Relaxed structures: CaYScTe2Se2

In CaYScTe2Se2, every Y atom was replaced by Lu or Bi. Each began in the structure of CaYScTe2Se2, and the atoms and the lattice relaxed within its symmetry.

CaYScTe2Se2 (P2/m), relaxed in optB88-vdW (CP2K):
{"group": "P2/m", "cell": {"a": 6.974, "b": 4.22, "c": 7.203, "beta": 102.47}, "sites": [["Ca", "1g", 0.5, 0, 0.5], ["Sc", "1a", 0, 0, 0], ["Se", "2m", 0.2718, 0, 0.789], ["Te", "2n", 0.2036, 0.5, 0.2637], ["Y", "1e", 0.5, 0.5, 0]]}

CaLuScTe2Se2 (P2/m), relaxed in optB88-vdW (CP2K):
{"group": "P2/m", "cell": {"a": 6.936, "b": 4.183, "c": 7.197, "beta": 102.18}, "sites": [["Ca", "1g", 0.5, 0, 0.5], ["Lu", "1e", 0.5, 0.5, 0], ["Sc", "1a", 0, 0, 0], ["Se", "2m", 0.2768, 0, 0.7929], ["Te", "2n", 0.2058, 0.5, 0.2615]]}

CaScBiTe2Se2 (P2/m), relaxed in optB88-vdW (CP2K):
{"group": "P2/m", "cell": {"a": 7.111, "b": 4.311, "c": 7.141, "beta": 103.53}, "sites": [["Bi", "1e", 0.5, 0.5, 0], ["Ca", "1g", 0.5, 0, 0.5], ["Sc", "1a", 0, 0, 0], ["Se", "2m", 0.2553, 0, 0.7761], ["Te", "2n", 0.2006, 0.5, 0.2669]]}

CaScBiTe2Se2 (P2/m), held on the lattice of CaYScTe2Se2, relaxed in PBEsol (VASP):
{"group": "P2/m", "cell": {"a": 6.891, "b": 4.16, "c": 7.162, "beta": 102.67}, "sites": [["Bi", "1e", 0.5, 0.5, 0], ["Ca", "1g", 0.5, 0, 0.5], ["Sc", "1a", 0, 0, 0], ["Se", "2m", 0.2581, 0, 0.7774], ["Te", "2n", 0.1995, 0.5, 0.2641]]}

CaScBiTe2Se2 (P2/m), held on the lattice of CaYScTe2Se2, relaxed in optB88-vdW (CP2K):
{"group": "P2/m", "cell": {"a": 6.974, "b": 4.22, "c": 7.203, "beta": 102.47}, "sites": [["Bi", "1e", 0.5, 0.5, 0], ["Ca", "1g", 0.5, 0, 0.5], ["Sc", "1a", 0, 0, 0], ["Se", "2m", 0.2558, 0, 0.7745], ["Te", "2n", 0.1974, 0.5, 0.2681]]}
